Tetragonal NaPdMnF6 from first principles

The starting structure is that of LiZnRhF6 (P42nm), with Zn replaced by Mn, Rh replaced by Pd, and Li replaced by Na.

Method
VASP relaxed the atoms and the lattice in PBE+U, with PBE PAW potentials (F, Na_pv, Mn_pv, Pd), a 520 eV cutoff, Gaussian smearing of 0.05 eV, U = 3.9 eV on Mn d and 5×5×2 k-points along the computed cell's own vectors. r2SCAN was run once at that geometry, with no U, from the same starting spins. The spins are collinear and spin–orbit coupling is left out, so no moment has an orbital part. An atom's moment is the part within a sphere round it, so the atoms' moments needn't add up to the cell's. In a test, such moments on V to Ni lay typically 0.2 to 0.4 μB from measured ordered moments. In a test, a search of spin orders like the one below ended with antiparallel spins for three in four known antiferromagnets, and with parallel ones for seven in eight ferromagnets.

Computing times, on virtual CPUs of a shared server
Method | k-points | Work | Runs | Total CPU time
PBE+U (VASP) | 5×5×2 | 1 cell of 18 atoms, relaxed | 4 | 38 min
r2SCAN (VASP) | 5×5×2 | 1 cell of 18 atoms, fixed geometry | 1 | 41 min
A total includes any relaxation, mostly from another method's geometry, and further runs for band edges, spin states, other properties or references, whose cells and meshes can differ.

The PBE+U formation energy is against the pure elements, each relaxed by the same method but with no U on Mn. It includes the fitted corrections of Wang et al. (2021) that the Materials Project uses: −0.462 eV for each F and −1.668 eV for each Mn. In a test on known compounds, such values lay typically 0.05 eV per atom from measured enthalpies, and over 0.18 in one case of ten. It doesn't show whether the crystal is stable against other compounds.

Structure
The crystal is tetragonal (P42nm). Its 18-atom cell in JSON:
{"lattice_angstrom": [[4.9339, 0.0, 0.0], [0.0, 4.9339, 0.0], [0.0, 0.0, 10.1995]], "species": ["F", "F", "F", "F", "F", "F", "F", "F", "F", "F", "F", "F", "Na", "Na", "Mn", "Mn", "Pd", "Pd"], "fractional": [[0.1829, 0.8171, 0.4991], [0.8171, 0.1829, 0.4991], [0.3171, 0.3171, 0.9991], [0.6829, 0.6829, 0.9991], [0.2063, 0.7937, 0.1787], [0.7937, 0.2063, 0.1787], [0.2937, 0.2937, 0.6787], [0.7063, 0.7063, 0.6787], [0.783, 0.217, 0.8241], [0.217, 0.783, 0.8241], [0.717, 0.717, 0.3241], [0.283, 0.283, 0.3241], [0.5, 0.5, 0.5012], [0.0, 0.0, 0.0012], [0.5, 0.5, 0.1642], [0.0, 0.0, 0.6642], [0.5, 0.5, 0.8308], [0.0, 0.0, 0.3308]]}

Spin moments in μB, in the same order of atoms:
PBE+U: −0.06 −0.06 −0.06 −0.06 −0.06 −0.06 −0.06 −0.06 0.02 0.02 0.02 0.02 0.00 0.00 4.58 4.58 −0.53 −0.53
r2SCAN: −0.04 −0.04 −0.04 −0.04 −0.05 −0.05 −0.05 −0.05 0.03 0.03 0.03 0.03 0.00 0.00 4.45 4.45 −0.51 −0.51

Results
Property | Method and value
Net spin moment of the 18-atom cell | PBE+U gives 8.00 μB, r2SCAN gives 8.00 μB
Formation energy | PBE+U gives −2.393 eV/atom
Volume | PBE+U gives 13.79 Å³ per atom

In PBE+U the state given has antiparallel spins that don't cancel, and a gap at the computed k-points. Its spins started with sizes of 5 μB on Mn. The crystal was first relaxed from a start with parallel spins, and one other pattern of signs was then tried at that geometry. The first state is the one given. The other had antiparallel spins that cancel, and lay 25 meV per atom of Mn above it. An order that wasn't tried may lie lower. The relaxation kept the symmetry of the atoms and their starting spins. Any distortions of under 0.02 Å were then averaged out.